Ga2TeS5 (P1)

This crystal was derived from In2TeS5 (P1) by replacing In by Ga.

Our DFT code relaxed the cell in r2SCAN, with our DFT code's soft PAW datasets, plane waves to 500 eV, Gaussian smearing of 0.02 eV. That geometry also served for G0W0@HSE06 (VASP). A copy was also relaxed with PBEsol (our DFT code).

Computing times, on virtual CPUs of a shared AMD EPYC server
Method | k-points | One run
r2SCAN (our DFT code) | 5×5×5 | 2.2 min on 1 CPU
PBEsol (our DFT code) | 5×5×5 | 64 s on 1 CPU
r2SCAN0 (VASP) | 3×3×3 | not given
HSE06 (our DFT code) | 3×3×3 | 68 s on 1 CPU
G0W0@HSE06 (VASP) | 2×2×2 | not given
evGW@r2SCAN (VASP) | 2×2×2 | not given
One run is the wall time to compute the 8-atom cell from scratch, at fixed geometry with those k-points, plus any analysis of its bands, orbitals and charges, which differs between methods.

The cell's proportions changed by 34% as it relaxed. The G0W0@HSE06 gap is rough, as its basis and k-mesh aren't fully converged. Spin-orbit coupling is left out of the properties listed below, though the crystal holds Te. The formation energy's elemental references include the S8 molecule.

data_Ga2TeS5
_symmetry_space_group_name_H-M 'P1'
_symmetry_Int_Tables_number 1
_cell_length_a 6.359
_cell_length_b 6.408
_cell_length_c 6.772
_cell_angle_alpha 113.2
_cell_angle_beta 93.21
_cell_angle_gamma 118.78
loop_
_atom_site_label
_atom_site_fract_x
_atom_site_fract_y
_atom_site_fract_z
S1 0.8586 0.711 0.6327
S2 0.3547 0.0858 0.1866
S3 0.4584 0.0543 0.6569
S4 0.0244 0.3944 0.1477
S5 0.6331 0.6895 0.083
Ga1 0.9704 0.9896 0.0161
Ga2 0.651 0.3241 0.0409
Te1 0.4449 0.401 0.6197

At 0 K, r2SCAN finds no imaginary vibration at the zone centre.

Method | Band gap (eV) | Formation energy (eV/atom) | Volume per atom (Å³) | Mean static permittivity
r2SCAN | 1.90 | −0.469 | 26.47 | 13.0
G0W0@HSE06 | 3.17 | n/a | n/a | n/a
PBEsol | 1.33 | −0.375 | 25.46 | 13.3

In r2SCAN the gap is indirect; the valence edge is mainly S p; the conduction edge is mainly S p and Te p. evGW@r2SCAN tends to overestimate gaps. The self-consistent evGW@r2SCAN in the program VASP gives a band gap of 3.36 eV. Local-orbital WC in the program SIESTA has no result, as it relaxes the crystal to another structure.